Relaxed structures: MnNiO3

The amount of Mg in MnNiO3 was varied, by putting it in place of one Mn atom in cells of 40 and 20 atoms. In each cell the atoms and the lattice relaxed.

Mg substituting for Mn in MnNiO3 (R-3), 12.5% Mg, spin-polarized, not the ground state, relaxed in PBE (VASP):
{"group": "R3", "cell": {"a": 9.933, "c": 13.555}, "sites": [["Mg", "3a", 0, 0, 0.1434], ["Mn", "3a", 0, 0, 0.8448], ["Mn", "9b", 0.0025, 0.5025, 0.1571], ["Mn", "9b", 0.0027, 0.499, 0.8449], ["Ni", "3a", 0, 0, 0.3449], ["Ni", "3a", 0, 0, 0.6481], ["Ni", "9b", 0.0021, 0.5035, 0.3528], ["Ni", "9b", 0.1655, 0.3352, 0.9833], ["O", "9b", 0.0054, 0.162, 0.2493], ["O", "9b", 0.0066, 0.6814, 0.5787], ["O", "9b", 0.0101, 0.1825, 0.5799], ["O", "9b", 0.0123, 0.3381, 0.0892], ["O", "9b", 0.0237, 0.831, 0.0812], ["O", "9b", 0.1579, 0.1492, 0.7554], ["O", "9b", 0.1642, 0.6759, 0.0869], ["O", "9b", 0.1735, 0.4901, 0.5808]]}

Mg substituting for Mn in MnNiO3 (R-3), 25% Mg, spin-polarized, not the ground state, relaxed in PBE (VASP):
20
Lattice="4.3059 -2.486 0 0 -4.972 0 1.4353 2.486 -8.9948" pbc="T T T"
Ni 4.306 -2.486 -8.818
O 2.819 -3.416 -7.839
O 1.549 -0.823 -7.839
O 4.244 -0.734 -7.839
Mn 1.435 -2.486 -6.887
Mn 2.871 0 -6.614
O 4.376 -4.248 -5.701
O 2.745 -1.666 -5.701
O 1.49 0.942 -5.701
Ni 4.306 -2.486 -4.664
Ni 1.435 -2.486 -4.226
O 4.238 -5.894 -3.371
O 2.986 -3.327 -3.371
O 1.388 -0.723 -3.371
Mn 2.871 -4.972 -2.486
Mg 4.306 -2.486 -1.941
O 4.152 -4.314 -1.105
O 1.66 -4.191 -1.105
O 2.8 -1.439 -1.105
Ni 1.435 -2.486 -0.264
